Relaxed structures: TaTi2Se6

The amount of P in a sheet of TaTi2Se6 was varied, by putting it in place of one Se atom (next to 3 Ti) in cells of 27, 18 and 9 atoms. In each cell the atoms and the in-plane lattice relaxed.

A sheet of TaTi2Se6, relaxed in r2SCAN:
9
Lattice="9.3866 -0.0007 0 -0.6693 3.4817 0 0 0 16.224" pbc="T T F"
Se 8.031 1.544 6.54
Se 2.023 0.389 6.559
Se 4.702 2.709 6.574
Ta 0 0 8.112
Ti 5.999 1.153 8.125
Ti 2.719 2.328 8.099
Se 4.015 0.772 9.65
Se 0.686 1.937 9.684
Se 6.694 3.092 9.665

A sheet of TaTi2Se6, relaxed in PBEsol:
9
Lattice="9.1661 0.0024 0 -0.6524 3.3939 0 0 0 16.224" pbc="T T F"
Se 1.985 0.382 6.53
Se 7.829 1.505 6.509
Se 4.59 2.642 6.545
Ta 0 0 8.112
Ti 5.864 1.127 8.122
Ti 2.649 2.269 8.102
Se 3.923 0.754 9.679
Se 0.684 1.891 9.715
Se 6.528 3.015 9.694

P substituting for Se (next to 3 Ti) in a sheet of TaTi2Se6, 5.56% P, relaxed in r2SCAN:
27
Lattice="2.0082 -10.4463 0 8.0568 6.965 0 0 0 16.224" pbc="T T F"
Se 8.7 -1.946 6.545
Se 7.358 5.033 6.545
Se 3.363 -6.58 6.566
Se 6.042 -4.255 6.591
Se 2.692 -3.088 6.566
Se 5.384 -0.786 6.569
Se 2.007 0.386 6.553
Se 8.016 1.541 6.552
Se 4.709 2.726 6.569
Ta 1.356 -6.968 8.09
Ti 7.335 -5.825 8.14
Ti 4.06 -4.636 8.099
Ta 0.684 -3.473 8.09
Ta 10.05 -3.484 8.126
Ti 6.66 -2.317 8.14
Ti 3.409 -1.071 8.132
Ti 2.769 2.259 8.132
Ti 5.949 1.144 8.16
P 4.017 0.772 9.521
Se 2.704 -8.506 9.683
Se 5.364 -6.196 9.652
Se 2.033 -5.025 9.671
Se 8.049 -3.869 9.674
Se 4.693 -2.703 9.652
Se 1.366 -1.544 9.683
Se 7.376 -0.383 9.66
Se 6.709 3.091 9.66

P substituting for Se (next to 3 Ti) in a sheet of TaTi2Se6, 5.56% P, relaxed in PBEsol:
27
Lattice="1.9622 -10.2071 0 7.8554 6.8023 0 0 0 16.224" pbc="T T F"
Se 3.296 -6.431 6.55
Se 2.639 -3.013 6.55
Se 8.474 -1.904 6.518
Se 5.248 -0.769 6.533
Se 1.966 0.378 6.519
Se 7.809 1.501 6.529
Se 4.589 2.661 6.533
Se 7.164 4.91 6.518
Se 5.894 -4.159 6.56
Ta 1.314 -6.815 8.107
Ti 7.165 -5.686 8.132
Ti 3.958 -4.531 8.107
Ta 0.656 -3.391 8.107
Ta 9.815 -3.405 8.123
Ti 6.509 -2.27 8.132
Ti 3.32 -1.064 8.125
Ti 5.815 1.118 8.138
Ti 2.689 2.219 8.125
P 3.923 0.754 9.542
Se 2.657 -8.315 9.717
Se 5.237 -6.06 9.68
Se 1.996 -4.908 9.707
Se 7.835 -3.786 9.694
Se 4.579 -2.637 9.68
Se 1.347 -1.499 9.717
Se 7.174 -0.38 9.689
Se 6.522 3.013 9.689

P substituting for Se (next to 3 Ti) in a sheet of TaTi2Se6, 8.33% P, relaxed in r2SCAN:
18
Lattice="9.4031 -0.0031 0 -1.3427 6.9726 0 0 0 16.224" pbc="T T F"
Se 2.012 0.393 6.562
Se 8.016 1.543 6.56
Se 4.719 2.732 6.576
Se 1.36 3.864 6.555
Se 7.374 5.03 6.551
Se 4.04 6.18 6.582
Ti 2.752 2.255 8.134
Ta -0.584 3.512 8.092
Ti 2.089 5.902 8.125
Ta 7.997 6.957 8.097
Ti 5.949 1.157 8.169
Ti 5.312 4.604 8.157
P 4.009 0.763 9.523
Se 6.711 3.092 9.647
Se 0.699 1.939 9.677
Se 3.363 4.267 9.653
Se 0.012 5.433 9.674
Se 6.042 6.59 9.682

P substituting for Se (next to 3 Ti) in a sheet of TaTi2Se6, 8.33% P, relaxed in PBEsol:
18
Lattice="9.1673 -0.0034 0 -1.3094 6.8055 0 0 0 16.224" pbc="T T F"
Se 1.969 0.387 6.531
Se 7.803 1.503 6.535
Se 4.601 2.664 6.541
Se 1.34 3.777 6.542
Se 7.181 4.909 6.524
Se 3.94 6.031 6.543
Ti 2.671 2.211 8.127
Ta -0.603 3.424 8.109
Ti 5.187 4.505 8.139
Ti 2.027 5.74 8.12
Ta 7.812 6.79 8.113
Ti 5.818 1.132 8.154
P 3.912 0.745 9.544
Se 0.699 1.894 9.713
Se 6.527 3.012 9.683
Se 3.283 4.166 9.68
Se 0.03 5.306 9.712
Se 5.871 6.428 9.706

P substituting for Se (next to 3 Ti) in a sheet of TaTi2Se6, 16.7% P, relaxed in r2SCAN:
9
Lattice="9.4191 0.0116 0 -0.6671 3.4701 0 0 0 16.224" pbc="T T F"
Se 2.018 0.388 6.571
Se 8.039 1.545 6.555
Se 4.719 2.706 6.572
Ta 0.018 0.003 8.088
Ti 5.946 1.143 8.186
Ti 2.793 2.336 8.168
P 4.048 0.778 9.535
Se 0.696 1.933 9.677
Se 6.731 3.093 9.656

P substituting for Se (next to 3 Ti) in a sheet of TaTi2Se6, 16.7% P, relaxed in PBEsol:
9
Lattice="9.1702 0.0072 0 -0.651 3.3862 0 0 0 16.224" pbc="T T F"
Se 1.97 0.379 6.546
Se 7.815 1.502 6.535
Se 4.598 2.64 6.526
Ta 0 0 8.121
Ti 2.706 2.276 8.147
Ti 5.808 1.117 8.162
P 3.945 0.758 9.555
Se 0.705 1.891 9.719
Se 6.528 3.011 9.697
